Relaxed structures: Pd8SbP2

The amount of Ag in Pd8SbP2 was varied, by putting it in place of one Pd atom (site 3 of 3) in cells of 22 and 11 atoms. In each cell the atoms and the lattice relaxed.

Pd8SbP2 (C2/m), relaxed in HISS:
{"group": "C2/m", "cell": {"a": 7.302, "b": 10.746, "c": 4.377, "beta": 104.81}, "sites": [["P", "4h", 0, 0.3227, 0.5], ["Pd", "4g", 0, 0.2466, 0], ["Pd", "4i", 0.1168, 0.5, 0.8094], ["Pd", "8j", 0.1967, 0.1324, 0.5906], ["Sb", "2a", 0, 0, 0]]}

Ag substituting for Pd (site 3 of 3) in Pd8SbP2 (C2/m), 6.25% Ag, relaxed in r2SCAN:
22
Lattice="2.5687 -5.4466 4.2846 2.5872 5.4056 4.2212 -7.4206 -0.0124 -0.0124" pbc="T T T"
Pd -4.874 -0.011 0.816
Pd -1.911 -1.462 1.678
Pd -1.842 1.432 1.689
P -4.279 -1.942 2.123
P -4.134 1.897 2.096
Pd 0.778 -1.484 2.563
Ag 0.8 1.334 2.641
Pd -3.714 -0.036 3.423
Pd -4.756 2.696 4.213
Pd -1.191 2.672 4.195
Pd -4.811 -2.76 4.269
Pd -1.161 -2.714 4.253
Sb -1.171 -0.049 4.336
Pd 1.506 -0.004 5.04
Pd -3.044 1.374 5.977
Pd -3.085 -1.534 6.058
P 2.015 1.92 6.338
P 1.959 -1.884 6.371
Pd -0.36 -1.445 6.74
Pd -0.341 1.42 6.731
Pd 2.475 0.014 7.711
Sb 5.099 -0.05 8.417

Ag substituting for Pd (site 3 of 3) in Pd8SbP2 (C2/m), 6.25% Ag, relaxed in PBEsol:
22
Lattice="2.5288 -5.3946 4.2293 2.5625 5.3726 4.1811 -7.363 -0.0228 0.0092" pbc="T T T"
Pd -4.82 -0.019 0.809
Pd -1.914 -1.446 1.679
Pd -1.836 1.405 1.698
P -4.258 -1.938 2.117
P -4.117 1.886 2.089
Pd 0.762 -1.449 2.517
Ag 0.798 1.343 2.591
Pd -3.717 -0.037 3.416
Pd -4.812 -2.747 4.239
Pd -1.138 -2.685 4.213
Pd -1.176 2.646 4.172
Pd -4.74 2.68 4.188
Sb -1.181 -0.042 4.281
Pd 1.46 0.005 4.984
Pd -3.037 1.367 5.928
Pd -3.075 -1.509 5.978
P 1.928 -1.868 6.308
P 1.982 1.917 6.273
Pd -0.377 -1.424 6.687
Pd -0.354 1.413 6.692
Pd 2.448 0.02 7.633
Sb -2.315 -0.055 8.342

Ag substituting for Pd (site 3 of 3) in Pd8SbP2 (C2/m), 6.25% Ag, relaxed in HSE06:
22
Lattice="2.5578 -5.4289 4.303 2.5751 5.375 4.2234 -7.3743 -0.0117 -0.0203" pbc="T T T"
Pd -4.873 -0.015 0.841
Pd -1.893 -1.472 1.644
Pd -1.828 1.44 1.662
P -4.252 -1.943 2.125
P -4.101 1.889 2.09
Pd 0.772 -1.493 2.601
Ag 0.793 1.335 2.677
Pd -3.642 -0.04 3.394
Pd -4.662 2.681 4.219
Pd -1.246 2.654 4.188
Pd -4.734 -2.758 4.279
Pd -1.203 -2.705 4.256
Sb -1.128 -0.056 4.366
Pd 1.569 -0.013 5.051
Pd -3.028 1.342 6.02
Pd -3.073 -1.536 6.112
P 2.011 1.911 6.348
P 1.947 -1.885 6.386
Pd -0.348 -1.433 6.71
Pd -0.323 1.398 6.692
Pd 2.417 0.008 7.729
Sb 5.046 -0.064 8.428

Ag substituting for Pd (site 3 of 3) in Pd8SbP2 (C2/m), 6.25% Ag, relaxed in HISS:
22
Lattice="2.55 -5.4146 4.2893 2.5651 5.3616 4.2123 -7.3538 -0.0101 -0.0172" pbc="T T T"
Pd -4.848 -0.011 0.842
Pd -1.887 -1.467 1.649
Pd -1.827 1.436 1.666
P -4.239 -1.937 2.122
P -4.085 1.884 2.089
Pd 0.773 -1.49 2.584
Ag 0.788 1.329 2.659
Pd -3.642 -0.042 3.389
Pd -1.196 -2.695 4.247
Pd -4.658 2.673 4.209
Pd -1.239 2.65 4.179
Pd -4.728 -2.752 4.27
Sb -1.132 -0.054 4.355
Pd 1.558 -0.009 5.039
Pd -3.021 1.341 6.005
Pd -3.07 -1.53 6.097
P 2.003 1.906 6.333
P 1.937 -1.872 6.366
Pd -0.349 -1.43 6.69
Pd -0.325 1.397 6.675
Pd 2.411 0.011 7.703
Sb 5.033 -0.066 8.402

Ag substituting for Pd (site 3 of 3) in Pd8SbP2 (C2/m), 12.5% Ag, relaxed in r2SCAN:
11
Lattice="-1.1521 -0.0665 4.245 3.6852 -5.4193 0.0671 3.793 5.4927 -0.0742" pbc="T T T"
Pd 2.591 0.039 0.81
Pd 5.641 1.436 1.713
Pd 5.482 -1.514 1.764
P 3.328 1.967 2.025
P 3.086 -1.861 2.144
Pd 0.748 -1.443 2.483
Ag 0.828 1.364 2.657
Pd 3.651 0.047 3.432
Sb 6.232 -0.031 4.215
Pd 2.737 2.725 4.169
Pd 2.479 -2.754 4.26

Ag substituting for Pd (site 3 of 3) in Pd8SbP2 (C2/m), 12.5% Ag, relaxed in PBEsol:
11
Lattice="-1.1552 -0.067 4.2081 3.639 -5.3699 0.0527 3.7666 5.4567 -0.0847" pbc="T T T"
Pd 2.569 0.024 0.784
Pd 5.415 -1.481 1.707
Pd 5.576 1.423 1.694
P 3.274 1.96 1.979
P 3.048 -1.856 2.136
Pd 0.726 -1.412 2.452
Ag 0.826 1.377 2.62
Pd 3.604 0.058 3.396
Pd 2.728 2.717 4.117
Pd 2.412 -2.743 4.223
Sb 6.167 -0.015 4.159

Ag substituting for Pd (site 3 of 3) in Pd8SbP2 (C2/m), 12.5% Ag, relaxed in HSE06:
11
Lattice="-1.148 -0.0688 4.2416 3.6647 -5.3989 0.0683 3.7781 5.4763 -0.0777" pbc="T T T"
Pd 2.596 0.044 0.816
Pd 5.609 1.425 1.723
Pd 5.447 -1.517 1.763
P 3.322 1.967 2.02
P 3.062 -1.851 2.148
Pd 0.743 -1.433 2.463
Ag 0.826 1.364 2.649
Pd 3.633 0.049 3.42
Sb 6.203 -0.034 4.211
Pd 2.741 2.717 4.161
Pd 2.439 -2.748 4.26

Ag substituting for Pd (site 3 of 3) in Pd8SbP2 (C2/m), 12.5% Ag, relaxed in HISS:
11
Lattice="-1.1446 -0.0655 4.2321 3.6583 -5.3858 0.0654 3.7669 5.4599 -0.0736" pbc="T T T"
Pd 2.595 0.051 0.818
Pd 5.593 1.422 1.72
Pd 5.435 -1.512 1.766
P 3.321 1.961 2.028
P 3.054 -1.839 2.137
Pd 0.744 -1.433 2.455
Ag 0.82 1.358 2.632
Pd 3.625 0.045 3.413
Pd 2.442 -2.738 4.248
Sb 6.189 -0.037 4.203
Pd 2.72 2.708 4.157
